Relaxed structures: CdS

One point defect at a time was put into CdS: S vacancy; S interstitial; Cd interstitial. The perfect cell has 36 atoms. Its lattice was held, and the atoms relaxed.

A neutral S vacancy in CdS (P63mc), 36-atom cell, relaxed in r2SCAN (VASP):
{"group": "R3m", "cell": {"a": 12.503, "c": 20.321}, "sites": [["Cd", "3a", 0, 0, 0.3108], ["Cd", "3a", 0, 0, 0.6103], ["Cd", "3a", 0, 0, 0.9441], ["Cd", "9b", 0.0995, 0.1991, 0.4356], ["Cd", "9b", 0.1097, 0.2194, 0.1158], ["Cd", "9b", 0.1101, 0.5551, 0.4435], ["Cd", "18c", 0.0018, 0.3349, 0.276], ["S", "3a", 0, 0, 0.0702], ["S", "3a", 0, 0, 0.7353], ["S", "9b", 0.1057, 0.2115, 0.2429], ["S", "9b", 0.1096, 0.2192, 0.5638], ["S", "9b", 0.111, 0.5555, 0.5691], ["S", "18c", 0.0046, 0.3362, 0.0699]]}

A neutral S interstitial in CdS (P63mc), 36-atom cell, relaxed in r2SCAN (VASP):
37
Lattice="0 7.2188 6.7736 -6.2517 3.6094 -6.7736 -6.2517 -3.6094 6.7736" pbc="T T T"
S -8.42 2.408 -4.265
S -4.282 2.419 -4.101
S -6.361 5.978 -4.132
S -10.48 2.405 -0.962
S -2.162 1.249 -0.804
S -4.234 4.841 -0.766
S -8.251 5.064 -0.828
S -6.321 8.497 -0.822
S -6.33 1.315 -0.727
Cd -4.222 2.442 0.08
Cd -6.209 6.163 0.119
Cd -8.226 2.75 0.201
S -10.493 5.774 2.379
S -6.333 -1.25 2.551
S -4.243 2.417 2.629
S -2.175 6.012 2.644
S -8.359 2.377 2.668
S -6.332 6.055 2.655
Cd -6.276 1.121 3.447
Cd -2.198 1.143 3.446
Cd -10.49 1.244 3.449
Cd -8.41 4.804 3.46
Cd -4.264 4.819 3.474
Cd -6.411 8.454 3.512
S -9.79 7.707 5.39
S -6.39 1.297 5.965
S -8.405 4.761 5.995
S -4.288 4.884 6.014
Cd -4.229 2.407 6.629
Cd -6.415 6.104 6.774
Cd -2.159 6.056 6.751
Cd -6.476 -1.083 6.92
Cd -8.428 2.418 6.878
Cd -10.505 5.895 6.958
Cd -4.25 4.615 9.742
Cd -6.328 1.182 10.187
Cd -8.419 4.821 10.197

A neutral S interstitial in CdS (P63mc), 36-atom cell, relaxed in PBEsol (VASP):
37
Lattice="0 7.1529 6.7208 -6.1946 3.5765 -6.7208 -6.1946 -3.5765 6.7208" pbc="T T T"
S -8.352 2.378 -4.228
S -4.25 2.394 -4.072
S -6.308 5.916 -4.096
S -10.388 2.401 -0.98
S -2.148 1.241 -0.799
S -4.189 4.801 -0.76
S -8.173 5.014 -0.822
S -6.268 8.426 -0.821
S -6.287 1.308 -0.717
Cd -4.193 2.422 0.079
Cd -6.148 6.112 0.115
Cd -8.172 2.727 0.216
S -10.397 5.708 2.36
S -6.275 -1.242 2.536
S -4.204 2.397 2.606
S -6.272 6.001 2.628
S -2.153 5.959 2.613
S -8.282 2.351 2.66
Cd -6.211 1.108 3.424
Cd -2.187 1.125 3.422
Cd -10.398 1.227 3.426
Cd -8.326 4.761 3.432
Cd -4.222 4.779 3.443
Cd -6.357 8.375 3.49
S -9.657 7.634 5.342
S -6.318 1.275 5.919
S -8.325 4.732 5.945
S -4.249 4.843 5.962
Cd -4.183 2.391 6.58
Cd -2.143 6.005 6.704
Cd -6.35 6.054 6.729
Cd -8.34 2.403 6.816
Cd -6.41 -1.087 6.87
Cd -10.414 5.853 6.898
Cd -4.218 4.557 9.673
Cd -6.276 1.166 10.105
Cd -8.348 4.777 10.118

A neutral Cd interstitial in CdS (P63mc), 36-atom cell, spin-polarized, relaxed in r2SCAN (VASP):
{"group": "R3m", "cell": {"a": 12.503, "c": 20.321}, "sites": [["Cd", "3a", 0, 0, 0.7358], ["Cd", "9b", 0.1062, 0.2124, 0.5023], ["Cd", "9b", 0.1071, 0.5536, 0.5011], ["Cd", "9b", 0.1108, 0.2216, 0.1648], ["Cd", "9b", 0.2178, 0.4357, 0.332], ["Cd", "9b", 0.221, 0.1105, 0.9984], ["Cd", "9b", 0.2222, 0.1111, 0.3333], ["S", "9b", 0.1085, 0.5543, 0.2925], ["S", "9b", 0.1093, 0.2186, 0.2903], ["S", "9b", 0.1102, 0.5551, 0.6257], ["S", "9b", 0.2162, 0.4324, 0.4628], ["S", "9b", 0.2217, 0.1109, 0.1241], ["S", "9b", 0.2218, 0.4436, 0.1247]]}

A neutral Cd interstitial in CdS (P63mc), 36-atom cell, spin-polarized, relaxed in PBEsol (VASP):
{"group": "R3m", "cell": {"a": 12.389, "c": 20.162}, "sites": [["Cd", "3a", 0, 0, 0.0698], ["Cd", "9b", 0.1057, 0.2114, 0.8364], ["Cd", "9b", 0.1077, 0.5539, 0.8339], ["Cd", "9b", 0.1106, 0.2212, 0.4979], ["Cd", "9b", 0.2169, 0.4339, 0.6658], ["Cd", "9b", 0.2213, 0.1106, 0.3315], ["Cd", "9b", 0.2221, 0.4442, 0.3334], ["S", "9b", 0.1089, 0.2178, 0.6233], ["S", "9b", 0.1103, 0.5551, 0.9586], ["S", "9b", 0.1104, 0.5552, 0.6267], ["S", "9b", 0.2157, 0.4315, 0.7957], ["S", "9b", 0.2218, 0.4435, 0.4581], ["S", "9b", 0.2219, 0.111, 0.457]]}
